Orthorhombic K2Ag4BiAs from first principles

K2Ag4BiAs was modelled from KLi2As (Pmmn) by replacing 50% of the As by Bi in an ordered pattern, then replacing Li by Ag.

How was it computed?
Structure relaxed by r2SCAN in a DFT program. Relaxed separately: the hybrid HSE06, PBEsol and the machine-learned potential PET-MAD-S 1.6.

Computing times, on virtual CPUs of a shared AMD EPYC server
Method | k-points | One run
r2SCAN | 8×5×6 | 2.5 min on 1 CPU
PBEsol | 8×5×6 | 90 s on 1 CPU
r2SCAN+SOC | 8×5×6 | 3.1 min on 2 CPUs
HSE06 | 8×5×6 | 96 s on 8 CPUs
PET-MAD-S 1.6 | n/a | under 1 s on 1 CPU
One run is the wall time to compute the 8-atom cell from scratch, at fixed geometry with those k-points, plus any analysis of its bands, orbitals and charges, which differs between methods.

HSE06 tends to make a metal's bands too wide and its moments too large, so a GGA is often nearer to measurement. The density of states is a broadened average over interpolated bands, and can be 20% or more from the value at the Fermi level itself.

What does the calculation predict?
Property | Method and value
Formation energy (eV/atom) | r2SCAN gives −0.174, HSE06 gives −0.186, PBEsol gives −0.105, PET-MAD-S 1.6 gives −0.159
Volume per atom (Å³) | r2SCAN gives 27.98, HSE06 gives 28.66, PBEsol gives 27.32, PET-MAD-S 1.6 gives 27.85
Bulk modulus (GPa) | HSE06 gives 21, PBEsol gives 22, PET-MAD-S 1.6 gives 21
Density of states at E_F (states/eV per atom) | r2SCAN gives 0.08, HSE06 gives 0.07, PBEsol gives 0.07
Shear modulus (GPa) | HSE06 gives 9, PBEsol gives 10, PET-MAD-S 1.6 gives 8
Debye temperature from elasticity (K) | HSE06 gives 138, PBEsol gives 140, PET-MAD-S 1.6 gives 129
Highest phonon at Γ (cm⁻¹) | r2SCAN gives 172, HSE06 gives 165, PBEsol gives 182, PET-MAD-S 1.6 gives 163

It has no band gap in r2SCAN. It has none in HSE06 either.

What is known of its stability?
At 0 K, r2SCAN finds no imaginary vibration at the zone centre.

Where are the atoms?
The crystal is orthorhombic (Pmm2). Its primitive cell in POSCAR format:
K2Ag4BiAs
1.0
4.8134 0 0
0 7.0064 0
0 0 6.6379
Ag K Bi As
4 2 1 1
Direct
0.5 0.3059 0.5916
0 0.208 0.4296
0.5 0.6941 0.5916
0 0.792 0.4296
0.5 0.5 0.0942
0 0 0.8817
0.5 0 0.2831
0 0.5 0.6986